Relaxed structures: K3BAs2

In K3BAs2, every As atom was replaced by Sb or Bi. Each began in the structure of K3BAs2, and the atoms and the lattice relaxed within its symmetry.

K3BAs2 (C2/c), relaxed in HSE06 (VASP):
{"group": "C2/c", "cell": {"a": 9.721, "b": 9.128, "c": 9.137, "beta": 110.86}, "sites": [["As", "8f", 0.1343, 0.2223, 0.1459], ["B", "4e", 0, 0.2172, 0.25], ["K", "4e", 0, 0.145, 0.75], ["K", "8f", 0.1996, 0.4474, 0.4806]]}

K3BAs2 (C2/c), relaxed in PBEsol (VASP):
{"group": "C2/c", "cell": {"a": 9.558, "b": 9.006, "c": 9.063, "beta": 111.24}, "sites": [["As", "8f", 0.1365, 0.2211, 0.1441], ["B", "4e", 0, 0.2153, 0.25], ["K", "4e", 0, 0.1449, 0.75], ["K", "8f", 0.199, 0.4461, 0.4808]]}

K3BSb2 (C2/c), relaxed in PBEsol (VASP):
{"group": "C2/c", "cell": {"a": 10.183, "b": 9.486, "c": 9.617, "beta": 112.42}, "sites": [["B", "4e", 0, 0.2131, 0.25], ["K", "4e", 0, 0.1317, 0.75], ["K", "8f", 0.1921, 0.4398, 0.4777], ["Sb", "8f", 0.1434, 0.2202, 0.1422]]}

K3BSb2 (C2/c), relaxed in r2SCAN (VASP):
{"group": "C2/c", "cell": {"a": 10.267, "b": 9.582, "c": 9.809, "beta": 112.87}, "sites": [["B", "4e", 0, 0.2142, 0.25], ["K", "4e", 0, 0.1342, 0.75], ["K", "8f", 0.1956, 0.4405, 0.4782], ["Sb", "8f", 0.139, 0.2209, 0.1418]]}

K3BBi2 (C2/c), relaxed in PBEsol (VASP):
{"group": "C2/c", "cell": {"a": 10.329, "b": 9.686, "c": 9.708, "beta": 112.09}, "sites": [["B", "4e", 0, 0.2127, 0.25], ["Bi", "8f", 0.1483, 0.2201, 0.1407], ["K", "4e", 0, 0.1236, 0.75], ["K", "8f", 0.1888, 0.4361, 0.4765]]}

K3BBi2 (C2/c), relaxed in r2SCAN (VASP):
{"group": "C2/c", "cell": {"a": 10.417, "b": 9.768, "c": 9.9, "beta": 112.61}, "sites": [["B", "4e", 0, 0.2135, 0.25], ["Bi", "8f", 0.1438, 0.2206, 0.1402], ["K", "4e", 0, 0.127, 0.75], ["K", "8f", 0.1923, 0.4371, 0.477]]}

K3BSb2 (C2/c), held on the lattice of K3BAs2, relaxed in HSE06 (VASP):
{"group": "C2/c", "cell": {"a": 9.724, "b": 9.13, "c": 9.135, "beta": 110.84}, "sites": [["B", "4e", 0, 0.21, 0.25], ["K", "4e", 0, 0.1295, 0.75], ["K", "8f", 0.1859, 0.4379, 0.4817], ["Sb", "8f", 0.152, 0.2185, 0.1413]]}

K3BSb2 (C2/c), held on the lattice of K3BAs2, relaxed in PBEsol (VASP):
{"group": "C2/c", "cell": {"a": 9.559, "b": 9.006, "c": 9.063, "beta": 111.24}, "sites": [["B", "4e", 0, 0.2081, 0.25], ["K", "4e", 0, 0.1278, 0.75], ["K", "8f", 0.1849, 0.4362, 0.4818], ["Sb", "8f", 0.1547, 0.2174, 0.1399]]}

K3BSb2 (C2/c), held on the lattice of K3BAs2, relaxed in r2SCAN (VASP):
{"group": "C2/c", "cell": {"a": 9.592, "b": 9.075, "c": 9.219, "beta": 111.58}, "sites": [["B", "4e", 0, 0.2094, 0.25], ["K", "4e", 0, 0.1297, 0.75], ["K", "8f", 0.1886, 0.4369, 0.4827], ["Sb", "8f", 0.1507, 0.218, 0.1392]]}
